Relaxed structures: Al4AsSbBi2

Hydrostatic pressure was applied to Al4AsSbBi2. The atoms and the lattice relaxed at each pressure.

Al4AsSbBi2 (P2/m), relaxed in PBEsol (our DFT code):
{"group": "P2/m", "cell": {"a": 6.808, "b": 3.895, "c": 7.283, "beta": 107.73}, "sites": [["Al", "2m", 0.2549, 0, 0.7231], ["Al", "2n", 0.2748, 0.5, 0.2872], ["As", "1g", 0.5, 0, 0.5], ["Bi", "1a", 0, 0, 0], ["Bi", "1e", 0.5, 0.5, 0], ["Sb", "1f", 0, 0.5, 0.5]]}

Al4AsSbBi2 (P2/m), relaxed in N12 (VASP):
{"group": "P2/m", "cell": {"a": 6.533, "b": 3.868, "c": 7.39, "beta": 108.03}, "sites": [["Al", "2m", 0.258, 0, 0.7186], ["Al", "2n", 0.2795, 0.5, 0.2921], ["As", "1g", 0.5, 0, 0.5], ["Bi", "1a", 0, 0, 0], ["Bi", "1e", 0.5, 0.5, 0], ["Sb", "1f", 0, 0.5, 0.5]]}

Al4AsSbBi2 (P2/m), relaxed in HSEsol (our DFT code):
{"group": "P2/m", "cell": {"a": 6.747, "b": 3.898, "c": 7.247, "beta": 107.96}, "sites": [["Al", "2m", 0.2538, 0, 0.724], ["Al", "2n", 0.2748, 0.5, 0.2871], ["As", "1g", 0.5, 0, 0.5], ["Bi", "1a", 0, 0, 0], ["Bi", "1e", 0.5, 0.5, 0], ["Sb", "1f", 0, 0.5, 0.5]]}

Al4AsSbBi2 (P2/m), relaxed in HSE06 (our DFT code):
{"group": "P2/m", "cell": {"a": 6.789, "b": 3.929, "c": 7.313, "beta": 108.02}, "sites": [["Al", "2m", 0.2536, 0, 0.723], ["Al", "2n", 0.2751, 0.5, 0.2881], ["As", "1g", 0.5, 0, 0.5], ["Bi", "1a", 0, 0, 0], ["Bi", "1e", 0.5, 0.5, 0], ["Sb", "1f", 0, 0.5, 0.5]]}

Al4AsSbBi2 (P2/m), at 0.5 GPa, relaxed in PBEsol (our DFT code):
{"group": "P2/m", "cell": {"a": 6.79, "b": 3.886, "c": 7.266, "beta": 107.73}, "sites": [["Al", "2m", 0.255, 0, 0.7233], ["Al", "2n", 0.2747, 0.5, 0.287], ["As", "1g", 0.5, 0, 0.5], ["Bi", "1a", 0, 0, 0], ["Bi", "1e", 0.5, 0.5, 0], ["Sb", "1f", 0, 0.5, 0.5]]}

Al4AsSbBi2 (P2/m), at 0.5 GPa, relaxed in N12 (VASP):
{"group": "P2/m", "cell": {"a": 6.52, "b": 3.859, "c": 7.372, "beta": 108.04}, "sites": [["Al", "2m", 0.258, 0, 0.7189], ["Al", "2n", 0.2794, 0.5, 0.2918], ["As", "1g", 0.5, 0, 0.5], ["Bi", "1a", 0, 0, 0], ["Bi", "1e", 0.5, 0.5, 0], ["Sb", "1f", 0, 0.5, 0.5]]}

Al4AsSbBi2 (P2/m), at 0.5 GPa, relaxed in r2SCAN (our DFT code):
{"group": "P2/m", "cell": {"a": 6.85, "b": 3.93, "c": 7.265, "beta": 108.05}, "sites": [["Al", "2m", 0.2543, 0, 0.7237], ["Al", "2n", 0.2737, 0.5, 0.2865], ["As", "1g", 0.5, 0, 0.5], ["Bi", "1a", 0, 0, 0], ["Bi", "1e", 0.5, 0.5, 0], ["Sb", "1f", 0, 0.5, 0.5]]}

Al4AsSbBi2 (P2/m), at 0.5 GPa, relaxed in HSE06 (our DFT code):
{"group": "P2/m", "cell": {"a": 6.774, "b": 3.917, "c": 7.294, "beta": 108.01}, "sites": [["Al", "2m", 0.2537, 0, 0.7233], ["Al", "2n", 0.2751, 0.5, 0.2878], ["As", "1g", 0.5, 0, 0.5], ["Bi", "1a", 0, 0, 0], ["Bi", "1e", 0.5, 0.5, 0], ["Sb", "1f", 0, 0.5, 0.5]]}

Al4AsSbBi2 (P2/m), at 1 GPa, relaxed in PBEsol (our DFT code):
{"group": "P2/m", "cell": {"a": 6.772, "b": 3.876, "c": 7.249, "beta": 107.74}, "sites": [["Al", "2m", 0.255, 0, 0.7235], ["Al", "2n", 0.2746, 0.5, 0.2867], ["As", "1g", 0.5, 0, 0.5], ["Bi", "1a", 0, 0, 0], ["Bi", "1e", 0.5, 0.5, 0], ["Sb", "1f", 0, 0.5, 0.5]]}

Al4AsSbBi2 (P2/m), at 1 GPa, relaxed in N12 (VASP):
{"group": "P2/m", "cell": {"a": 6.514, "b": 3.844, "c": 7.355, "beta": 107.96}, "sites": [["Al", "2m", 0.2581, 0, 0.7193], ["Al", "2n", 0.279, 0.5, 0.2915], ["As", "1g", 0.5, 0, 0.5], ["Bi", "1a", 0, 0, 0], ["Bi", "1e", 0.5, 0.5, 0], ["Sb", "1f", 0, 0.5, 0.5]]}

Al4AsSbBi2 (P2/m), at 1 GPa, relaxed in r2SCAN (our DFT code):
{"group": "P2/m", "cell": {"a": 6.832, "b": 3.92, "c": 7.247, "beta": 108.05}, "sites": [["Al", "2m", 0.2544, 0, 0.724], ["Al", "2n", 0.2737, 0.5, 0.2863], ["As", "1g", 0.5, 0, 0.5], ["Bi", "1a", 0, 0, 0], ["Bi", "1e", 0.5, 0.5, 0], ["Sb", "1f", 0, 0.5, 0.5]]}

Al4AsSbBi2 (P2/m), at 1 GPa, relaxed in HSE06 (our DFT code):
{"group": "P2/m", "cell": {"a": 6.76, "b": 3.908, "c": 7.273, "beta": 107.99}, "sites": [["Al", "2m", 0.2538, 0, 0.7235], ["Al", "2n", 0.275, 0.5, 0.2875], ["As", "1g", 0.5, 0, 0.5], ["Bi", "1a", 0, 0, 0], ["Bi", "1e", 0.5, 0.5, 0], ["Sb", "1f", 0, 0.5, 0.5]]}

Al4AsSbBi2 (P2/m), at 1.5 GPa, relaxed in PBEsol (our DFT code):
{"group": "P2/m", "cell": {"a": 6.754, "b": 3.867, "c": 7.233, "beta": 107.74}, "sites": [["Al", "2m", 0.2551, 0, 0.7237], ["Al", "2n", 0.2745, 0.5, 0.2865], ["As", "1g", 0.5, 0, 0.5], ["Bi", "1a", 0, 0, 0], ["Bi", "1e", 0.5, 0.5, 0], ["Sb", "1f", 0, 0.5, 0.5]]}

Al4AsSbBi2 (P2/m), at 1.5 GPa, relaxed in N12 (VASP):
{"group": "P2/m", "cell": {"a": 6.497, "b": 3.839, "c": 7.338, "beta": 108.01}, "sites": [["Al", "2m", 0.2582, 0, 0.7196], ["Al", "2n", 0.279, 0.5, 0.2912], ["As", "1g", 0.5, 0, 0.5], ["Bi", "1a", 0, 0, 0], ["Bi", "1e", 0.5, 0.5, 0], ["Sb", "1f", 0, 0.5, 0.5]]}

Al4AsSbBi2 (P2/m), at 1.5 GPa, relaxed in r2SCAN (our DFT code):
{"group": "P2/m", "cell": {"a": 6.816, "b": 3.911, "c": 7.228, "beta": 108.07}, "sites": [["Al", "2m", 0.2545, 0, 0.7242], ["Al", "2n", 0.2735, 0.5, 0.286], ["As", "1g", 0.5, 0, 0.5], ["Bi", "1a", 0, 0, 0], ["Bi", "1e", 0.5, 0.5, 0], ["Sb", "1f", 0, 0.5, 0.5]]}

Al4AsSbBi2 (P2/m), at 1.5 GPa, relaxed in HSE06 (our DFT code):
{"group": "P2/m", "cell": {"a": 6.747, "b": 3.898, "c": 7.252, "beta": 107.98}, "sites": [["Al", "2m", 0.2538, 0, 0.7238], ["Al", "2n", 0.2749, 0.5, 0.2872], ["As", "1g", 0.5, 0, 0.5], ["Bi", "1a", 0, 0, 0], ["Bi", "1e", 0.5, 0.5, 0], ["Sb", "1f", 0, 0.5, 0.5]]}

Al4AsSbBi2 (P2/m), at 2 GPa, relaxed in PBEsol (our DFT code):
{"group": "P2/m", "cell": {"a": 6.737, "b": 3.858, "c": 7.218, "beta": 107.74}, "sites": [["Al", "2m", 0.2551, 0, 0.7239], ["Al", "2n", 0.2745, 0.5, 0.2863], ["As", "1g", 0.5, 0, 0.5], ["Bi", "1a", 0, 0, 0], ["Bi", "1e", 0.5, 0.5, 0], ["Sb", "1f", 0, 0.5, 0.5]]}

Al4AsSbBi2 (P2/m), at 2 GPa, relaxed in N12 (VASP):
{"group": "P2/m", "cell": {"a": 6.486, "b": 3.831, "c": 7.319, "beta": 108.02}, "sites": [["Al", "2m", 0.2581, 0, 0.7198], ["Al", "2n", 0.2789, 0.5, 0.2909], ["As", "1g", 0.5, 0, 0.5], ["Bi", "1a", 0, 0, 0], ["Bi", "1e", 0.5, 0.5, 0], ["Sb", "1f", 0, 0.5, 0.5]]}

Al4AsSbBi2 (P2/m), at 2 GPa, relaxed in r2SCAN (our DFT code):
{"group": "P2/m", "cell": {"a": 6.8, "b": 3.902, "c": 7.211, "beta": 108.08}, "sites": [["Al", "2m", 0.2546, 0, 0.7245], ["Al", "2n", 0.2734, 0.5, 0.2858], ["As", "1g", 0.5, 0, 0.5], ["Bi", "1a", 0, 0, 0], ["Bi", "1e", 0.5, 0.5, 0], ["Sb", "1f", 0, 0.5, 0.5]]}

Al4AsSbBi2 (P2/m), at 2 GPa, relaxed in HSEsol (our DFT code):
{"group": "P2/m", "cell": {"a": 6.712, "b": 3.858, "c": 7.158, "beta": 107.85}, "sites": [["Al", "2m", 0.2539, 0, 0.7252], ["Al", "2n", 0.2745, 0.5, 0.2855], ["As", "1g", 0.5, 0, 0.5], ["Bi", "1a", 0, 0, 0], ["Bi", "1e", 0.5, 0.5, 0], ["Sb", "1f", 0, 0.5, 0.5]]}

Al4AsSbBi2 (P2/m), at 2 GPa, relaxed in HSE06 (our DFT code):
{"group": "P2/m", "cell": {"a": 6.735, "b": 3.889, "c": 7.232, "beta": 107.96}, "sites": [["Al", "2m", 0.2539, 0, 0.7241], ["Al", "2n", 0.2748, 0.5, 0.2868], ["As", "1g", 0.5, 0, 0.5], ["Bi", "1a", 0, 0, 0], ["Bi", "1e", 0.5, 0.5, 0], ["Sb", "1f", 0, 0.5, 0.5]]}

Al4AsSbBi2 (P2/m), at 2 GPa, relaxed in LDA (CP2K):
{"group": "P2/m", "cell": {"a": 6.713, "b": 3.849, "c": 7.125, "beta": 107.96}, "sites": [["Al", "2m", 0.2549, 0, 0.7253], ["Al", "2n", 0.2733, 0.5, 0.2848], ["As", "1g", 0.5, 0, 0.5], ["Bi", "1a", 0, 0, 0], ["Bi", "1e", 0.5, 0.5, 0], ["Sb", "1f", 0, 0.5, 0.5]]}
